Relaxed structures: BiSbTe3

The Sb and Bi atoms of BiSbTe3 were arranged in different patterns on the sites that they share. All patterns used one cell of 10 atoms with 4 of these sites, and the atoms and the lattice relaxed.

BiSbTe3 (R-3m), R-3m order with 0% unlike pairs, relaxed in PBE+D3(BJ) (VASP):
{"group": "R-3m", "cell": {"a": 4.33, "c": 60.093}, "sites": [["Bi", "6c", 0, 0, 0.2992], ["Sb", "6c", 0, 0, 0.1988], ["Te", "3a", 0, 0, 0], ["Te", "3b", 0, 0, 0.5], ["Te", "6c", 0, 0, 0.1064], ["Te", "6c", 0, 0, 0.3969]]}

BiSbTe3 (R-3m), R-3m order with 33% unlike pairs, relaxed in PBE+D3(BJ) (VASP):
{"group": "R-3m", "cell": {"a": 4.33, "c": 60.094}, "sites": [["Bi", "6c", 0, 0, 0.0511], ["Sb", "6c", 0, 0, 0.4508], ["Te", "6c", 0, 0, 0.1454], ["Te", "6c", 0, 0, 0.248], ["Te", "6c", 0, 0, 0.355]]}
